Hf2Ta2S5Se3 (P3m1)

The starting structure is that of HfS2 (P-3m1), with 3/8 of the S replaced by Se and 1/2 of the Hf replaced by Ta in one ordered arrangement.

Method
The geometry is from r2SCAN+D3(BJ) (VASP, 450 eV cutoff) under symmetry constraints. Single-point runs followed with the hybrid HSE06+D3(BJ) (VASP). Values from rev-vdW-DF2 (VASP) follow a separate relaxation.

Computing times, on virtual CPUs of a shared Intel Xeon server
Method | k-points | One run
r2SCAN+D3(BJ) (VASP) | 11×11×2 | not given
r2SCAN+D3(BJ) (GPAW) | 11×11×2 | 4.6 min on 8 CPUs
rev-vdW-DF2 (VASP) | 11×11×2 | not given
r2SCAN-L (VASP) | 11×11×2 | not given
r2SCAN (VASP) | 11×11×2 | not given
HSE06+D3(BJ) (VASP) | 10×10×2 | not given
One run is the wall time to compute the 12-atom cell from scratch, at fixed geometry with those k-points, plus any analysis of its bands, orbitals and charges, which differs between methods. HSE06+D3(BJ) (VASP) takes its exact exchange from every second k-point along each axis.

The formation energy's elemental references include the S8 molecule. HSE06+D3(BJ) tends to make a metal's bands too wide and its moments too large, so a GGA is often nearer to measurement. The density of states is a broadened average over interpolated bands, and can be 20% or more from the value at the Fermi level itself. The k-mesh alone can make changes of about 3% in the density of states, so its trend here is hardly resolved.

Properties
Formation energy (eV/atom): r2SCAN+D3(BJ) gives −1.402, rev-vdW-DF2 gives −1.271
Volume per atom (Å³): r2SCAN+D3(BJ) gives 21.76, rev-vdW-DF2 gives 21.51
Density of states within 0.4 eV of E_F (states/eV per atom): r2SCAN+D3(BJ) gives 0.33, HSE06+D3(BJ) gives 0.26, rev-vdW-DF2 gives 0.35

It has no band gap in r2SCAN+D3(BJ), and the states at the Fermi level are mainly Ta d. It has none in HSE06+D3(BJ) either.

Structure
The crystal is trigonal, P3m1 (No. 156), with a = 3.542 Å, c = 24.033 Å. Its sites are S 1b (1/3, 2/3, 0.0608), 1c (2/3, 1/3, 0.4371), 1b (1/3, 2/3, 0.3136), 1c (2/3, 1/3, 0.6905), 1b (1/3, 2/3, 0.8103); Se 1c (2/3, 1/3, 0.1845), 1b (1/3, 2/3, 0.5663), 1c (2/3, 1/3, 0.9341); Hf 1a (0, 0, 0.2535), 1a (0, 0, 0.4973); Ta 1a (0, 0, 0.0017), 1a (0, 0, 0.7503).